Computed properties of PdAuIn8 (C222)

This crystal was modelled from PdAuSn8 (C222; itself made from AuSn4 by substitution) by replacing Sn by In.

We optimised the atoms and lattice with plane-wave PBEsol in VASP, keeping the symmetry. For comparison we relaxed it with the machine-learned potential PET-OMat-S.

Computing times, on virtual CPUs of a shared server
Method | k-points | One run
PBEsol (VASP) | 6×6×5 | 3.7 min on 2 CPUs
r2SCAN (VASP) | 6×6×5 | 2.4 min on 12 CPUs
PET-OMat-S | n/a | under 1 s on 1 CPU
One run is the wall time to compute the 10-atom cell from scratch, at fixed geometry with those k-points, plus any analysis of its bands, orbitals and charges, which differs between methods.

The density of states is a broadened average over interpolated bands, and can be 20% or more from the value at the Fermi level itself.

Method | Formation energy (eV/atom) | Volume per atom (Å³) | Bulk modulus (GPa) | Density of states at E_F (states/eV per atom)
PBEsol | −0.165 | 23.68 | n/a | 0.44
PET-OMat-S | −0.178 | 25.51 | 45 | n/a

It has no band gap in PBEsol, and the states at the Fermi level are mainly In p and In s.

At 0 K, PET-OMat-S finds no imaginary vibration in a supercell of 80 atoms.

data_PdAuIn8
_symmetry_space_group_name_H-M 'C222'
_symmetry_Int_Tables_number 21
_cell_length_a 6.251
_cell_length_b 12.072
_cell_length_c 6.276
_cell_angle_alpha 90
_cell_angle_beta 90
_cell_angle_gamma 90
loop_
_atom_site_label
_atom_site_fract_x
_atom_site_fract_y
_atom_site_fract_z
Pd1 0 0 0
In1 0.316 0.1311 0.1744
In2 0.1739 0.1332 0.6839
Au1 0 0.5 0.5